Magnetic moments of GdZnAs (P21/m)

The starting structure is that of LiSrAs (Pnma), with Sr replaced by Gd, and Li replaced by Zn.

Method
VASP relaxed the atoms and the lattice in PBE+U, with PBE PAW potentials (Zn, As, Gd), a 520 eV cutoff, Gaussian smearing of 0.1 eV, U = 6 eV on Gd f and 7×4×2 k-points along the computed cell's own vectors. The spins are collinear and spin–orbit coupling is left out, so no moment has an orbital part. An atom's moment is the part within a sphere round it, so the atoms' moments needn't add up to the cell's. In a test, a search of spin orders like the one below ended with antiparallel spins for three in four known antiferromagnets, and with parallel ones for seven in eight ferromagnets.

Computing times, on virtual CPUs of a shared server
Method | k-points | Work | Runs | Total CPU time
PBE+U (VASP) | 7×4×2 | 1 cell of 24 atoms, relaxed | 11 | 69 h
A total includes any relaxation, mostly from another method's geometry, and further runs for band edges, spin states, other properties or references, whose cells and meshes can differ.

The atoms moved far, or the cell changed much in shape, as it relaxed. So its bonds may not be those of the starting structure. The relaxed crystal lies within 0.1 Å of the higher symmetry Pnma. In a test of crystals so near a higher symmetry, about one in twenty had stopped over 1 meV per atom short of its minimum. The PBE+U formation energy is against the pure elements, each relaxed by the same method, and has no fitted corrections. In a test on known compounds, such values lay typically 0.05 eV per atom from measured enthalpies, and over 0.18 in one case of ten. It doesn't show whether the crystal is stable against other compounds.

Structure
The crystal is monoclinic (P21/m). Its 24-atom cell in POSCAR format:
GdZnAs
1.0
0 -4.0315 0
-6.9308 0 0.0041
0.0109 0 -18.0638
Zn As Gd
8 8 8
Direct
0.75 0.8335 0.9628
0.75 0.3347 0.7866
0.25 0.1665 0.5372
0.25 0.6653 0.7134
0.75 0.8335 0.4628
0.75 0.3347 0.2866
0.25 0.1665 0.0372
0.25 0.6653 0.2134
0.75 0.7207 0.807
0.75 0.22 0.944
0.25 0.2793 0.693
0.25 0.78 0.556
0.75 0.7207 0.307
0.75 0.22 0.444
0.25 0.2793 0.193
0.25 0.78 0.056
0.75 0.9751 0.6609
0.75 0.4766 0.5893
0.25 0.0249 0.8391
0.25 0.5234 0.9107
0.75 0.9751 0.1609
0.75 0.4766 0.0893
0.25 0.0249 0.3391
0.25 0.5234 0.4107

Spin moments in μB, in the same order of atoms:
PBE+U: 0.00 0.00 0.00 0.00 0.00 0.00 0.00 0.00 −0.04 −0.02 −0.04 −0.02 0.04 0.02 0.04 0.02 6.97 6.97 6.97 6.97 −6.97 −6.97 −6.97 −6.97

Results
Net spin moment of the 24-atom cell: PBE+U gives 0.00 μB
Formation energy: PBE+U gives −0.692 eV/atom
Volume: PBE+U gives 21.03 Å³ per atom

In PBE+U the state given has antiparallel spins that cancel, and no gap or one of under 0.1 eV. Its spins started with sizes of 7 μB on Gd. The cell was doubled to hold this order. The crystal was first relaxed from a start with parallel spins, and two other patterns of signs were then tried at that geometry. The lower lay 1 meV per atom of Gd below the first state, so it was relaxed in its turn and is the one given. The first had parallel spins, with a net moment of 58.55 μB for this cell. So small a difference leaves the true order open. The relaxation kept the symmetry of the atoms and their starting spins. Any distortions of under 0.02 Å were then averaged out. The crystal started in the space group Pnma and ended in P21/m. That change may belong to this one state at 0 K, and need not be seen in a sample.